Monoclinic Mn2CoS2O4 from first principles

This crystal was derived from Mn2CoO6 (C2/m) by replacing 33.3% of the O by S in an ordered pattern.

Our DFT code relaxed the cell in r2SCAN+rVV10, with our DFT code's soft PAW datasets, plane waves to 500 eV, Gaussian smearing of 0.1 eV. That geometry also served for the hybrid HSE06 (our DFT code). A copy was also relaxed with rVV10 (our DFT code).

Computing times, on virtual CPUs of a shared AMD EPYC server
Method | k-points | One run
r2SCAN+rVV10 (our DFT code) | 12×6×12 | 2.9 min on 4 CPUs
r2SCAN+rVV10 (VASP) | 12×6×12 | not given
rVV10 (our DFT code) | 12×6×12 | 3.2 min on 2 CPUs
HSE06 (our DFT code) | 11×6×11 | 3.3 min on 16 CPUs
HSE12s (our DFT code) | 7×4×7 | 2.9 min on 6 CPUs
PBEsol+DMFT (w2dynamics) | 12×6×12 | not given
One run is the wall time to compute the 9-atom cell from scratch, at fixed geometry with those k-points, plus any analysis of its bands, orbitals and charges, which differs between methods. DMFT's k-points and times are for primitive cells, which can have fewer atoms, and one run covers its bands and all the iterations of its loop.

An atom moved by 0.9 Å as the cell relaxed, so its bonds may not be those that it was built with. The cell's proportions changed by 98% as it relaxed. r2SCAN+rVV10 tends to overstate a metal's moments. The formation energy's elemental references include antiferromagnetic fcc Mn and the S8 molecule. HSE06 tends to make a metal's bands too wide and its moments too large, so a GGA is often nearer to measurement. The density of states is a broadened average over interpolated bands, and can be 20% or more from the value at the Fermi level itself. Bulk Mn2CoS2O4 was computed with parallel spins. At its relaxed geometry under rVV10, the lower of two antiparallel starts ends within 15 meV per magnetic atom, so the true order is left open. That test may not hold for r2SCAN+rVV10, which finds much larger moments.

Property | Method and value
Formation energy (eV/atom) | r2SCAN+rVV10 gives −1.312, rVV10 gives −1.197
Spin moment per atom (μB) | r2SCAN+rVV10 gives 0.72, HSE06 gives 0.58, rVV10 gives 0.56
Volume per atom (Å³) | r2SCAN+rVV10 gives 12.93, rVV10 gives 13.08
Density of states within 0.4 eV of E_F (states/eV per atom) | r2SCAN+rVV10 gives 0.30, HSE06 gives 0.11, rVV10 gives 0.43

It has no band gap in r2SCAN+rVV10. It has none in HSE06 either. Dynamical mean-field theory (PBEsol+DMFT in w2dynamics; U = 8.1 eV and J = 0.88 eV on Co d; U = 6.8 eV and J = 0.76 eV on Mn d; a static U of 8 eV on O p and 3 eV on S p) describes the paramagnet at 600 K. Such results depend on U and J, and some true Mott insulators stay metals. The paramagnet is a metal whose carriers scatter off the localised d electrons of Mn, so no mass enhancement is given. It has unscreened d moments of up to 3.0 μB.

The crystal is monoclinic (Cm). Its primitive cell in extended XYZ format, in Å:
9
Lattice="0 2.8887 0 -2.7846 0 4.447 9.3548 -1.4443 -0.4754" pbc="T T T"
O 2.006 0 0.139
O 4.798 1.444 3.818
O 3.957 1.444 1.49
O 0.204 1.444 1.139
S 2.067 0 3.183
S 6.679 0 2.189
Mn 4.387 0 2.671
Mn 2.066 1.444 1.337
Co -2.668 0 4.367